B6P4SbAs (C222)

This crystal was derived from B3P2As (I-4m2; itself made from BP by substitution) by replacing 50% of the As by Sb in an ordered pattern.

VASP relaxed the cell in PBEsol, with PBE PAW potentials (B, P, As, Sb), a 520 eV cutoff, Gaussian smearing of 0.02 eV. That geometry also served for G0W0@PBE (VASP). A copy was also relaxed with the machine-learned potential MACE-MPA-0.

Computing times, on virtual CPUs of a shared AMD EPYC server
Method | k-points | One run
PBEsol (VASP) | 5×5×5 | not given
GLLB-SC (GPAW) | 5×5×5 | 2.7 min on 2 CPUs
HSE06@PBE (GPAW) | 3×3×3 | 2.6 min on 2 CPUs
G0W0@PBE (VASP) | 2×2×2 | not given
MACE-MPA-0 | n/a | under 1 s on 1 CPU
One run is the wall time to compute the 12-atom cell from scratch, at fixed geometry with those k-points, plus any analysis of its bands, orbitals and charges, which differs between methods.

The G0W0@PBE gap is rough, as its k-mesh is coarse. The formation energy's elemental references include orthorhombic P.

Band gap (eV): PBEsol gives 0.67, G0W0@PBE gives 1.40
Formation energy (eV/atom): PBEsol gives −0.159, MACE-MPA-0 gives −0.136
Volume per atom (Å³): PBEsol gives 12.83, MACE-MPA-0 gives 13.07
Bulk modulus (GPa): PBEsol gives 151, MACE-MPA-0 gives 158

In PBEsol the gap is nearly direct in this ordered cell; the conduction edge is mainly B s and P p.

At 0 K, PBEsol finds no imaginary vibration at the zone centre. Its PBEsol energy of mixing from B3P2As and B3P2Sb in the I-4m2 structure is +8 meV/atom.

The crystal is orthorhombic (C222). Its primitive cell in extended XYZ format, in Å:
12
Lattice="3.3068 0 3.3068 -3.3071 0 3.3071 1.6536 -7.0407 -1.6536" pbc="T T T"
B 0.021 0 0.021
B -0.021 0 3.286
B 0.082 -4.843 3.309
B 3.224 -4.843 3.305
B 1.651 -2.198 4.878
B 1.656 -2.198 1.736
P 0 -1.125 1.653
P 0 -1.104 4.96
P 0 -5.916 1.653
P 3.307 -5.936 1.653
Sb 1.653 -3.52 0
As 1.653 -3.52 3.307